Monoclinic Cd2Hg4Zn6Te5Se7 from first principles

Cd2Hg4Zn6Te5Se7 was derived from CdHg2Zn3Se6 (Pmm2; itself made from ZnSe by substitution) by replacing 41.7% of the Se by Te in an ordered pattern.

How was it computed?
VASP relaxed the cell in r2SCAN, with PBE PAW potentials (Zn, Se, Cd, Te, Hg), a 450 eV cutoff, Gaussian smearing of 0.02 eV. That geometry also served for the hybrid HSE06 (VASP).

Computing times, on virtual CPUs of a shared Intel Xeon server
Method | k-points | One run
r2SCAN (VASP) | 3×3×3 | 4.8 min on 16 CPUs
HSE06 (VASP) | 2×2×2 | 12 min on 16 CPUs
One run is the wall time to compute the 24-atom cell from scratch, at fixed geometry with those k-points, plus any analysis of its bands, orbitals and charges, which differs between methods.

Spin-orbit coupling is left out of the properties listed below, though the crystal holds Hg and Te.

Where are the atoms?
data_Cd2Hg4Zn6Te5Se7
_symmetry_space_group_name_H-M 'C2'
_symmetry_Int_Tables_number 5
_cell_length_a 8.573
_cell_length_b 36.862
_cell_length_c 6.061
_cell_angle_alpha 90
_cell_angle_beta 134.95
_cell_angle_gamma 90
loop_
_atom_site_label
_atom_site_fract_x
_atom_site_fract_y
_atom_site_fract_z
Zn1 0.2626 0.245 0.0243
Zn2 0.2385 0.174 0.5012
Zn3 0.2784 0.9139 0.0226
Se1 0 0.7095 0
Se2 0 0.2095 0
Te1 0 0.6358 0.5
Se3 0 0.1364 0.5
Te2 0 0.5419 0
Se4 0 0.0449 0
Se5 0 0.4518 0.5
Te3 0 0.9526 0.5
Se6 0 0.375 0
Te4 0 0.8768 0
Te5 0 0.2831 0.5
Se7 0 0.7826 0.5
Cd1 0.2561 0.4981 0.536
Hg1 0.2599 0.5898 0.0171
Hg2 0.2565 0.3293 0.4963

What is known of its stability?
At 0 K, the machine-learned potential MACE-MPA-0 finds no imaginary vibration at the zone centre. Its r2SCAN energy of mixing from CdHg2Zn3Se6 and CdHg2Zn3Te6 in the Pmm2 structure is +7 meV/atom.

What does the calculation predict?
Property | Method and value
Band gap (eV) | r2SCAN gives 0.62, HSE06 gives 1.09
Formation energy (eV/atom) | r2SCAN gives −0.526
Volume per atom (Å³) | r2SCAN gives 28.24
Harmonic-mean electron mass (m_e) | r2SCAN gives 0.060

In r2SCAN the gap is direct in this ordered cell; the valence edge is mainly Se p and Te p. PBEsol in the program VASP disagrees on the band gap, giving 0.16 eV. N12 typically makes a semiconductor's gap 0.9 eV too narrow. N12 in the program VASP disagrees on the band gap, giving 0.22 eV. LMBJ in the program VASP has no result, as it failed a test of convergence.